Relaxed structures: LuPO4

One point defect at a time was put into LuPO4: O vacancy; Lu vacancy; Li interstitial. The perfect cell has 24 atoms. Its lattice was held, and the atoms relaxed.

A neutral O vacancy in LuPO4 (I41/a), 24-atom cell, relaxed in r2SCAN:
23
Lattice="2.3813 2.3813 5.5015 -2.3813 -2.3813 5.5015 4.7625 -4.7625 0" pbc="T T T"
O 3.559 -4.16 1.928
O 1.232 -0.609 1.95
Lu 0.077 -2.446 2.736
P 2.446 -4.864 2.857
O 1.787 -3.553 3.545
O 1.794 1.239 3.543
O 2.996 -1.106 3.604
O 0.528 -1.151 4.608
O 4.146 -3.576 4.689
P 0.009 -4.755 5.495
P 4.724 -4.77 5.48
Lu 2.378 -2.384 5.497
Lu 7.087 -2.426 5.578
O 3.555 -5.393 6.273
O 1.149 -4.126 6.328
O 3.608 -0.613 6.304
O 1.144 0.557 6.309
O 1.16 -1.762 7.417
O 3.607 -3.014 7.46
Lu 2.351 -4.744 8.232
P 0.004 -2.35 8.258
O 3.037 -3.528 10.186
O 1.765 -1.212 10.182

A neutral O vacancy in LuPO4 (I41/a), 24-atom cell, relaxed in PBEsol:
23
Lattice="2.3784 2.3784 5.4766 -2.3784 -2.3784 5.4766 4.7567 -4.7567 0" pbc="T T T"
O 3.559 -4.147 1.914
O 1.225 -0.617 1.935
Lu 0.077 -2.443 2.725
P 2.445 -4.863 2.851
O 1.777 -3.543 3.535
O 1.785 1.244 3.534
O 3.002 -1.111 3.596
O 0.536 -1.154 4.581
O 4.133 -3.569 4.659
P 4.718 -4.764 5.458
P 0.01 -4.749 5.468
Lu 2.376 -2.382 5.472
Lu 7.077 -2.423 5.552
O 3.543 -5.396 6.251
O 1.153 -4.112 6.306
O 3.599 -0.621 6.28
O 1.147 0.565 6.293
O 3.599 -3.019 7.419
O 1.164 -1.752 7.375
Lu 2.348 -4.739 8.193
P 0.005 -2.348 8.221
O 3.045 -3.527 10.129
O 1.754 -1.204 10.129

A neutral Lu vacancy in LuPO4 (I41/a), 24-atom cell, spin-polarized, relaxed in r2SCAN:
23
Lattice="2.3813 2.3813 5.5015 -2.3813 -2.3813 5.5015 4.7625 -4.7625 0" pbc="T T T"
O 3.457 -4.181 1.819
O 1.184 -0.555 1.999
P 2.381 0 2.783
O 3.006 -5.896 3.571
O 1.756 -3.629 3.571
O 2.888 -1.156 3.68
O 1.874 1.156 3.68
O 4.254 -3.667 4.674
O 0.726 -1.235 4.689
Lu 2.255 -7.004 5.501
Lu 2.507 -2.521 5.501
P 0.089 -0.044 5.497
P 4.674 0.044 5.497
O 3.696 -5.466 6.236
O 1.067 -4.059 6.236
O 3.539 -0.564 6.339
O 1.224 0.564 6.339
O 3.687 -2.963 7.321
O 1.197 -1.826 7.5
P 4.763 -2.381 8.236
Lu 2.381 0 8.251
O 2.89 -3.476 10.175
O 1.655 -1.146 10.19

A neutral Lu vacancy in LuPO4 (I41/a), 24-atom cell, spin-polarized, relaxed in PBEsol:
23
Lattice="2.3784 2.3784 5.4766 -2.3784 -2.3784 5.4766 4.7567 -4.7567 0" pbc="T T T"
O 3.494 -4.178 1.815
O 1.194 -0.579 1.971
Lu 0 -2.378 2.75
P 2.378 0 2.789
O 2.993 -5.903 3.549
O 1.764 -3.61 3.549
O 2.918 -1.154 3.666
O 1.839 1.154 3.666
O 4.235 -3.663 4.648
O 0.706 -1.248 4.67
Lu 2.504 -2.504 5.47
P 0.078 -0.057 5.474
P 4.679 0.057 5.474
O 3.658 -5.443 6.23
O 1.099 -4.071 6.23
O 3.532 -0.565 6.313
O 1.225 0.565 6.313
O 3.641 -2.957 7.292
O 1.185 -1.799 7.448
P 4.757 -2.378 8.168
O 2.9 -3.472 10.124
O 1.673 -1.131 10.146
Lu 4.631 -4.632 10.946

A neutral Li interstitial in LuPO4 (I41/a), 24-atom cell, spin-polarized, relaxed in r2SCAN:
25
Lattice="2.3813 2.3813 5.5015 -2.3813 -2.3813 5.5015 4.7625 -4.7625 0" pbc="T T T"
Lu 0 0 0.047
O 3.518 -4.13 1.951
O 1.244 -0.632 1.951
Li 2.381 -2.381 2.252
O 1.744 -3.582 3.544
O 3.019 -1.18 3.544
O 2.959 -5.902 3.619
O 1.804 1.139 3.619
O 4.146 -3.605 4.689
O 0.616 -1.158 4.689
Lu 2.381 -2.381 5.507
P 0 0 5.506
O 3.612 -5.38 6.337
O 1.129 -4.16 6.287
O 3.634 -0.602 6.287
O 1.151 0.617 6.337
O 3.61 -2.98 7.411
O 1.152 -1.783 7.411
Lu 2.517 -4.777 8.281
P 0.015 -2.364 8.263
P 4.748 -2.399 8.263
Lu 2.245 0.014 8.281
O 3.014 -3.544 10.14
O 1.749 -1.218 10.14
P 2.381 -2.381 10.907

A neutral Li interstitial in LuPO4 (I41/a), 24-atom cell, spin-polarized, relaxed in PBEsol:
25
Lattice="2.3784 2.3784 5.4766 -2.3784 -2.3784 5.4766 4.7567 -4.7567 0" pbc="T T T"
Lu 0 0 0.043
O 3.519 -4.104 1.95
O 1.238 -0.653 1.95
Li 2.378 -2.378 2.225
O 1.717 -3.56 3.531
O 3.039 -1.196 3.531
O 2.963 -5.901 3.611
O 1.793 1.144 3.611
O 4.127 -3.598 4.66
O 0.63 -1.159 4.66
Lu 2.378 -2.378 5.482
P 0 0 5.482
O 3.606 -5.387 6.321
O 1.134 -4.147 6.257
O 3.623 -0.609 6.257
O 1.15 0.631 6.321
O 3.596 -2.988 7.375
O 1.16 -1.769 7.375
Lu 2.525 -4.778 8.247
P 0.021 -2.367 8.232
P 4.736 -2.39 8.232
Lu 2.232 0.021 8.247
O 3.024 -3.551 10.081
O 1.733 -1.206 10.081
P 2.378 -2.378 10.844
